Relaxed structures: TiSn3S4Te4

In TiSn3S4Te4, one S atom in 12 was replaced by P or Cl. All runs used one cell of 36 atoms, in which the atoms and the lattice relaxed.

TiSn3S4Te4 (C2/m), relaxed in r2SCAN:
{"group": "C2/m", "cell": {"a": 12.866, "b": 8.657, "c": 7.231, "beta": 123.25}, "sites": [["S", "8j", 0.0063, 0.2993, 0.2711], ["Sn", "2b", 0, 0.5, 0], ["Sn", "4f", 0.25, 0.25, 0.5], ["Te", "4i", 0.2224, 0, 0.7541], ["Te", "4i", 0.2341, 0, 0.2019], ["Ti", "2d", 0, 0.5, 0.5]]}

TiSn3S4Te4 (C2/m), relaxed in PBEsol:
{"group": "C2/m", "cell": {"a": 12.587, "b": 8.651, "c": 7.111, "beta": 123.47}, "sites": [["S", "8j", 0.0013, 0.2985, 0.2691], ["Sn", "2b", 0, 0.5, 0], ["Sn", "4f", 0.25, 0.25, 0.5], ["Te", "4i", 0.215, 0, 0.7499], ["Te", "4i", 0.2295, 0, 0.1941], ["Ti", "2d", 0, 0.5, 0.5]]}

TiSn3S4Te4 (C2/m), relaxed in HSE06:
{"group": "C2/m", "cell": {"a": 12.892, "b": 8.617, "c": 7.179, "beta": 122.83}, "sites": [["S", "8j", 0.0072, 0.2994, 0.2719], ["Sn", "2b", 0, 0.5, 0], ["Sn", "4f", 0.25, 0.25, 0.5], ["Te", "4i", 0.226, 0, 0.7591], ["Te", "4i", 0.2384, 0, 0.2038], ["Ti", "2d", 0, 0.5, 0.5]]}

TiSn3S4Te4 (C2/m), relaxed in HISS:
{"group": "C2/m", "cell": {"a": 12.759, "b": 8.331, "c": 7.401, "beta": 123.74}, "sites": [["S", "8j", 0.0065, 0.2963, 0.2704], ["Sn", "2b", 0, 0.5, 0], ["Sn", "4f", 0.25, 0.25, 0.5], ["Te", "4i", 0.2273, 0, 0.7477], ["Te", "4i", 0.2357, 0, 0.2138], ["Ti", "2d", 0, 0.5, 0.5]]}

P substituting for S in TiSn3S4Te4 (C2/m), 1 in 12, relaxed in r2SCAN:
36
Lattice="-0.0191 -8.722 0.0109 -8.7912 -0.0112 -6.0925 1.9374 4.3802 -11.8068" pbc="T T T"
Te -5.009 -4.389 -16.294
Te -4.569 0.091 -16.02
Te -6.903 -4.323 -13.827
S -3.428 -2.638 -13.488
Te -6.491 -0.05 -13.534
S -3.415 2.621 -13.387
Sn -7.809 2.164 -12.07
Sn -4.579 -4.313 -11.925
Sn -1.362 -2.17 -11.929
Sn -1.326 2.164 -11.831
S -5.749 -6.094 -10.456
S -5.738 -2.618 -10.387
S 0.727 -1.729 -10.321
Te -2.673 -0.013 -10.341
S 0.773 1.744 -10.277
Te -2.25 -4.326 -10.051
Ti -6.689 -4.417 -9.003
Ti -0.203 -0.014 -8.89
Te -4.66 0.042 -7.816
Te -4.199 -4.356 -7.583
S -7.668 -2.637 -7.647
S -7.542 -6.105 -7.522
S -1.103 1.782 -7.539
S -1.156 -1.667 -7.4
Sn -5.555 -2.182 -6.108
Sn -2.315 0.118 -5.918
Sn -5.438 -6.53 -5.85
Sn 0.949 -2.168 -5.839
S -3.476 -1.815 -4.496
Te -0.369 -4.394 -4.389
P -3.399 -6.909 -4.293
Te 0.074 0.037 -4.073
Ti -4.4 -0.136 -3.116
Te -2.333 -4.376 -1.887
Te -1.94 -0.041 -1.64
Sn -0.013 -4.357 -0.001

P substituting for S in TiSn3S4Te4 (C2/m), 1 in 12, relaxed in PBEsol:
36
Lattice="-0.0109 -8.6883 0.0016 -8.5759 -0.0097 -5.9445 1.9414 4.3492 -11.5953" pbc="T T T"
Te -4.895 -4.394 -16.029
Te -4.361 0.125 -15.641
Te -6.763 -4.3 -13.601
S -3.314 -2.643 -13.331
Te -6.242 -0.076 -13.25
S -3.303 2.599 -13.158
Sn -4.432 -4.275 -11.699
Sn -1.286 -2.187 -11.72
Sn -1.223 2.146 -11.578
S -5.557 -6.085 -10.229
Te -2.627 -0.035 -10.154
S -5.532 -2.595 -10.104
S 0.779 -1.746 -10.104
S 0.844 1.739 -10.016
Te -2.119 -4.317 -9.794
Ti -6.503 -4.427 -8.821
Ti -0.165 -0.05 -8.732
Te -4.538 0.104 -7.716
S -7.518 -2.618 -7.565
S -1.091 1.781 -7.456
S -7.33 -6.088 -7.367
Te -4.019 -4.364 -7.426
S -1.122 -1.669 -7.279
Sn -5.403 -2.159 -6.046
Sn 0.985 2.152 -5.905
Sn -2.231 0.143 -5.783
Sn 0.944 -2.185 -5.703
Sn -5.278 -6.5 -5.638
S -3.345 -1.83 -4.395
Te -0.399 -4.418 -4.308
P -3.236 -6.869 -4.068
Te 0.147 0.037 -3.929
Ti -4.339 -0.188 -3.075
Te -2.329 -4.37 -1.915
Te -1.879 -0.039 -1.64
Sn -0.005 -4.324 -0.008

P substituting for S in TiSn3S4Te4 (C2/m), 1 in 12, relaxed in HSE06:
36
Lattice="-0.0224 -8.6992 0.0149 -8.8477 -0.0116 -6.135 1.8606 4.3752 -11.7601" pbc="T T T"
Te -5.123 -4.358 -16.205
Te -4.744 0.102 -16.003
Te -6.938 -4.304 -13.847
Te -6.626 -0.06 -13.592
S -3.504 -2.634 -13.462
S -3.5 2.617 -13.353
Sn -7.89 2.157 -12.102
Sn -4.651 -4.295 -11.904
Sn -7.927 -2.167 -11.931
Sn -1.446 -2.147 -11.906
Sn -1.4 2.147 -11.805
S -5.826 -6.073 -10.468
S -5.814 -2.614 -10.387
S 0.642 -1.718 -10.297
Te -2.727 -0.004 -10.309
S 0.697 1.738 -10.254
Te -2.328 -4.307 -10.068
Ti -6.765 -4.413 -9.02
Ti -0.29 -0.006 -8.868
Te -4.747 0.049 -7.773
S -7.739 -2.636 -7.673
Te -4.298 -4.342 -7.602
S -7.604 -6.086 -7.539
S -1.148 1.789 -7.535
S -1.219 -1.645 -7.377
Sn -5.633 -2.186 -6.123
Sn -5.459 -6.48 -5.854
Sn -2.372 0.13 -5.935
S -3.535 -1.816 -4.518
Te -0.362 -4.384 -4.369
P -3.439 -6.898 -4.294
Te 0.003 0.054 -4.074
Ti -4.416 -0.157 -3.133
Te -2.316 -4.367 -1.886
Te -1.968 -0.054 -1.689
Sn -0.024 -4.353 -0.01

P substituting for S in TiSn3S4Te4 (C2/m), 1 in 12, relaxed in HISS:
36
Lattice="-0.0292 -8.4701 0.0229 -8.7546 -0.0127 -6.004 2.0586 4.2719 -11.8206" pbc="T T T"
Te -4.865 -4.273 -16.165
Te -4.455 0.179 -16.016
Te -6.739 -4.17 -13.731
Te -6.419 -0.11 -13.49
S -3.295 -2.518 -13.413
S -3.308 2.532 -13.31
Sn -7.637 2.077 -12.027
Sn -1.212 -2.105 -11.935
Sn -4.458 -4.167 -11.843
Sn 2.026 0.057 -11.82
Sn -1.252 2.116 -11.799
S -5.65 -5.927 -10.413
S -5.66 -2.525 -10.316
S 0.828 -1.683 -10.349
Te -2.535 -0.021 -10.331
S 0.843 1.73 -10.28
Te -2.134 -4.144 -10.095
Ti -6.619 -4.264 -8.914
Ti -0.137 0.001 -8.886
Te -4.655 0.04 -7.665
S -7.616 -2.542 -7.562
Te -4.206 -4.296 -7.496
S -1.01 1.766 -7.518
S -7.512 -5.943 -7.396
S -1.122 -1.609 -7.36
Sn -5.477 -2.155 -6.049
Sn -2.271 0.155 -5.898
Sn -5.455 -6.314 -5.764
Sn 0.977 -2.088 -5.833
S -3.447 -1.767 -4.471
Te -0.257 -4.308 -4.431
P -3.412 -6.687 -4.263
Te 0.146 0.095 -4.169
Ti -4.366 -0.12 -3.046
Te -2.313 -4.231 -1.8
Te -1.971 -0.103 -1.596

Cl substituting for S in TiSn3S4Te4 (C2/m), 1 in 12, relaxed in r2SCAN:
36
Lattice="0.0455 -8.4994 0.0027 -8.9213 0.0462 -6.1933 1.9673 4.2429 -12.0461" pbc="T T T"
Te -4.877 -4.174 -16.553
Te -4.633 -0.001 -16.358
Ti -2.511 4.179 -15.037
Te -6.891 -4.251 -14.041
Te -6.604 0.065 -13.826
S -3.383 -2.511 -13.681
S -3.426 2.519 -13.691
Sn -7.877 -2.095 -12.251
Sn -7.878 -6.333 -12.172
Sn -4.598 -4.216 -12.137
Sn -1.305 -2.105 -12.092
Sn -1.273 2.152 -12.067
Sn 1.963 0.008 -12.046
S -5.802 -5.934 -10.589
S -5.801 -2.463 -10.628
S 0.787 -1.716 -10.512
Te -2.63 0.014 -10.512
S 0.798 1.751 -10.498
Te -2.289 -4.242 -10.275
Ti -6.734 -4.152 -9.195
Ti -0.16 0.025 -9.077
Te -4.596 0.029 -7.937
S -7.786 -5.936 -7.785
Te -4.293 -4.215 -7.701
S -7.701 -2.472 -7.72
S -1.062 -1.793 -7.676
S -1.111 1.705 -7.59
Sn -5.782 -6.323 -6.297
Sn -2.224 -0.128 -6.173
Sn -5.645 -2.087 -6.116
Cl -3.436 -6.739 -4.48
S -3.514 -1.65 -4.538
Te -0.291 -4.232 -4.436
Te 0.003 -0.034 -4.221
Te -2.303 -4.203 -1.873
Te -1.979 0.038 -1.626

Cl substituting for S in TiSn3S4Te4 (C2/m), 1 in 12, relaxed in PBEsol:
36
Lattice="0.0366 -8.5519 0.0044 -8.75 0.0393 -6.109 1.876 4.2733 -11.8001" pbc="T T T"
Te -4.9 -4.206 -16.213
Te -4.559 -0.016 -15.979
Ti -2.512 4.216 -14.752
Te -6.849 -4.288 -13.864
Te -6.464 0.065 -13.606
S -3.394 -2.522 -13.466
S -3.423 2.532 -13.467
Sn -7.749 -2.109 -12.051
Sn -7.769 -6.377 -11.943
Sn -4.548 -4.252 -11.916
Sn -1.333 -2.105 -11.861
Sn 1.868 0.011 -11.799
Sn -1.285 2.188 -11.831
S -5.698 -5.978 -10.357
S -5.7 -2.485 -10.404
S 0.744 -1.721 -10.264
Te -2.672 0.035 -10.302
S 0.767 1.766 -10.244
Te -2.247 -4.244 -10
Ti -6.617 -4.19 -9.032
Ti -0.199 0.027 -8.895
Te -4.566 -0.004 -7.891
S -7.681 -5.976 -7.708
Te -4.174 -4.247 -7.574
S -7.587 -2.492 -7.634
S -1.088 -1.802 -7.576
S -1.138 1.717 -7.471
Sn -5.68 -6.382 -6.212
Sn -2.213 -0.129 -6.061
Sn -5.561 -2.111 -6.007
Cl -3.384 -6.805 -4.407
S -3.445 -1.672 -4.423
Te -0.36 -4.246 -4.312
Te 0.021 -0.042 -4.057
Te -2.296 -4.22 -1.928
Te -1.881 0.05 -1.634

Cl substituting for S in TiSn3S4Te4 (C2/m), 1 in 12, relaxed in HSE06:
36
Lattice="0.0551 -8.3721 -0.0035 -8.9585 0.0509 -6.1671 2.0147 4.1687 -12.0552" pbc="T T T"
Te -4.812 -4.113 -16.548
Te -4.632 -0.003 -16.394
Ti -2.485 4.117 -15.031
Te -6.858 -4.193 -13.991
Te -6.643 0.062 -13.806
S -3.353 -2.47 -13.666
S -3.401 2.466 -13.691
Sn -7.879 -6.242 -12.156
Sn -7.884 -2.069 -12.228
Sn -4.587 -4.158 -12.131
Sn -1.27 -2.082 -12.087
Sn 2.018 0 -12.057
Sn -1.243 2.111 -12.069
S -5.809 -5.856 -10.578
S -5.804 -2.414 -10.621
S 0.823 -1.706 -10.521
Te -2.574 -0.004 -10.497
S 0.831 1.73 -10.509
Te -2.293 -4.205 -10.315
Ti -6.743 -4.086 -9.182
Ti -0.123 0.024 -9.08
Te -4.574 0.041 -7.888
S -7.797 -5.853 -7.766
Te -4.329 -4.142 -7.707
S -7.712 -2.419 -7.702
S -1.033 -1.797 -7.683
S -1.088 1.678 -7.592
Sn -5.795 -6.215 -6.282
Sn -2.207 -0.159 -6.188
Sn -5.655 -2.05 -6.103
Cl -3.463 -6.618 -4.459
S -3.524 -1.628 -4.532
Te -0.235 -4.18 -4.433
Te -0.018 -0.044 -4.261
Te -2.286 -4.127 -1.827
Te -2.023 0.052 -1.62

Cl substituting for S in TiSn3S4Te4 (C2/m), 1 in 12, relaxed in HISS:
36
Lattice="0.0629 -8.2332 -0.0156 -8.7627 0.0505 -5.9793 2.3192 4.082 -12.1911" pbc="T T T"
Te -4.359 -4.052 -16.688
Te -4.17 0.059 -16.455
Ti -2.101 4.066 -15.077
Te -6.489 -4.141 -13.841
S -3.022 -2.442 -13.674
S -3.061 2.428 -13.724
Te -6.258 -0.016 -13.587
Sn -0.939 -2.062 -12.158
Sn -4.252 -4.083 -12.085
Sn -7.539 -2.062 -12.076
Sn -7.58 2.07 -12.065
Sn -0.968 2.055 -12.128
S 1.133 -1.688 -10.629
Te -2.269 -0.046 -10.618
S 1.123 1.691 -10.591
S -5.499 -5.783 -10.501
S -5.478 -2.397 -10.505
Te -1.973 -4.157 -10.392
Ti 0.159 0.011 -9.188
Ti -6.47 -4.068 -9.068
Te -4.396 0.034 -7.755
S -0.822 -1.821 -7.746
S -0.864 1.628 -7.698
S -7.567 -5.759 -7.631
S -7.453 -2.378 -7.597
Te -4.098 -4.137 -7.513
Sn -1.998 -0.219 -6.28
Sn -5.599 -6.1 -6.133
Sn -5.43 -2.016 -6.008
Te -0.102 -4.133 -4.584
S -3.379 -1.566 -4.481
Te 0.074 -0.006 -4.369
Cl -3.41 -6.423 -4.264
Te -2.258 -4.028 -1.73
Te -1.934 -8.182 -1.479
Sn 0.013 -4.065 -0.022
